Relaxed structures: Ag4Al7

Films of Ag4Al7 were cut with (001) or (100) faces. Each has the bulk's composition, and bare surfaces. Indices refer to the conventional cell of the ordered crystal (C2/m). On the cubic axes of the simpler crystal in which Al and Ag aren't told apart, (001) is of the type {533} and (100) is of the type {211}. The in-plane lattice was held at the bulk's, and all atoms relaxed.

The (100) surface of Ag4Al7 (C2/m), 9.1 Å film, relaxed in r2SCAN:
11
Lattice="2.893 0 0 0 6.7874 0 0 0 21.1586" pbc="T T F"
Ag 0 6.477 6.649
Al 1.446 4.334 7.288
Ag 0 2.201 8.107
Al 1.446 6.727 8.93
Al 0 4.466 9.771
Al 1.446 2.164 10.579
Al 0 6.65 11.388
Al 1.446 4.39 12.228
Ag 0 2.128 13.051
Al 1.446 6.782 13.87
Ag 0 4.64 14.51

The (100) surface of Ag4Al7 (C2/m), 9.1 Å film, relaxed in PBEsol:
11
Lattice="2.9106 0 0 0 6.7413 0 0 0 21.1586" pbc="T T F"
Ag 0 6.432 6.682
Al 1.455 4.288 7.245
Ag 0 2.201 8.12
Al 1.455 6.7 8.919
Al 0 4.442 9.751
Al 1.455 2.15 10.579
Al 0 6.599 11.408
Al 1.455 4.341 12.239
Ag 0 2.098 13.038
Al 1.455 0.011 13.914
Ag 0 4.609 14.476
